Relaxed structures: BaCu2PAs

In BaCu2PAs, one As atom in 5 was replaced by Si, Sn or Sb. All runs used one cell of 25 atoms, in which the atoms and the lattice relaxed.

Si substituting for As in BaCu2PAs (I4mm), 1 in 5, relaxed in PBEsol (VASP):
{"group": "I4", "cell": {"a": 9.24, "c": 11.103}, "sites": [["As", "8c", 0.1077, 0.2955, 0.8552], ["Ba", "2a", 0, 0, 0.0014], ["Ba", "8c", 0.1034, 0.3139, 0.5024], ["Cu", "4b", 0, 0.5, 0.2454], ["Cu", "8c", 0.0884, 0.8161, 0.2577], ["Cu", "8c", 0.0903, 0.81, 0.7345], ["P", "2a", 0, 0, 0.6044], ["P", "8c", 0.1036, 0.2945, 0.1534], ["Si", "2a", 0, 0, 0.3908]]}

Sn substituting for As in BaCu2PAs (I4mm), 1 in 5, relaxed in PBEsol (VASP):
{"group": "I4", "cell": {"a": 9.221, "c": 11.517}, "sites": [["As", "8c", 0.0972, 0.2942, 0.8617], ["Ba", "2a", 0, 0, 0.0085], ["Ba", "8c", 0.1011, 0.3114, 0.504], ["Cu", "4b", 0, 0.5, 0.2481], ["Cu", "8c", 0.0979, 0.809, 0.7396], ["Cu", "8c", 0.1051, 0.7862, 0.2439], ["P", "2a", 0, 0, 0.6241], ["P", "8c", 0.102, 0.2985, 0.1519], ["Sn", "2a", 0, 0, 0.3669]]}

Sb substituting for As in BaCu2PAs (I4mm), 1 in 5, relaxed in PBEsol (VASP):
{"group": "I4", "cell": {"a": 9.209, "c": 11.584}, "sites": [["As", "8c", 0.0951, 0.2958, 0.8614], ["Ba", "2a", 0, 0, 0.008], ["Ba", "8c", 0.1009, 0.3076, 0.5037], ["Cu", "4b", 0, 0.5, 0.2473], ["Cu", "8c", 0.1006, 0.805, 0.7419], ["Cu", "8c", 0.1062, 0.7864, 0.2423], ["P", "2a", 0, 0, 0.6367], ["P", "8c", 0.101, 0.3001, 0.1494], ["Sb", "2a", 0, 0, 0.3659]]}
